Relaxed structures: HfSe2

In a sheet of HfSe2, a fraction x of the Se atoms was replaced by Te. Every composition used one cell of 6 atoms with 4 of these sites, and the atoms and the in-plane lattice relaxed.

A sheet of HfSe2, relaxed in r2SCAN+rVV10 (VASP):
6
Lattice="-5.6266 3.2485 0 -1.8756 -3.2487 0 0 0 16.1758" pbc="T T F"
Se -5.627 1.083 6.533
Se -1.876 1.083 6.533
Hf -3.751 0 8.088
Hf 0 0 8.088
Se -1.876 -1.083 9.643
Se -3.751 2.166 9.643

A sheet of Hf2TeSe3, relaxed in PBE (GPAW):
6
Lattice="-5.7286 3.3074 0 -1.9094 -3.3072 0 0 0 16.2319" pbc="T T F"
Te -5.723 1.099 6.307
Se -1.915 1.106 6.614
Hf -3.798 -0.012 8.172
Hf -0.022 0.013 8.183
Se -1.897 -1.109 9.72
Se -3.831 2.212 9.698

A sheet of HfTeSe, relaxed in PBE (GPAW):
6
Lattice="-5.8026 3.3501 0 -1.9255 -3.335 0 0 0 16.3" pbc="T T F"
Te -5.8 1.125 6.303
Se -1.925 1.111 6.638
Hf -3.864 0.008 8.15
Hf 0 0 8.15
Se -3.877 2.239 9.662
Te -1.928 -1.11 9.997

A sheet of HfTeSe, relaxed in r2SCAN+rVV10 (VASP):
6
Lattice="-5.7855 3.3403 0 -1.9271 -3.3379 0 0 0 16.3" pbc="T T F"
Te -5.79 1.117 6.327
Se -1.921 1.109 6.668
Hf -3.856 0.001 8.15
Hf 0 0 8.15
Se -3.865 2.231 9.632
Te -1.923 -1.115 9.973

A sheet of Hf2Te3Se, relaxed in PBE (GPAW):
6
Lattice="-5.8783 3.3939 0 -1.9603 -3.3954 0 0 0 16.3681" pbc="T T F"
Te -5.89 1.137 6.417
Te -1.949 1.125 6.446
Hf -5.85 3.378 8.245
Hf -3.948 0.016 8.252
Se -3.912 2.258 9.718
Te -1.966 -1.128 10.027

A sheet of HfTe2, relaxed in r2SCAN+rVV10 (VASP):
6
Lattice="-5.9679 3.4456 0 -1.9902 -3.4471 0 0 0 16.4361" pbc="T T F"
Te -5.968 1.148 6.475
Te -1.989 1.148 6.475
Hf -3.979 -0.001 8.218
Hf 0 0 8.218
Te -1.99 -1.149 9.961
Te -3.979 2.297 9.961
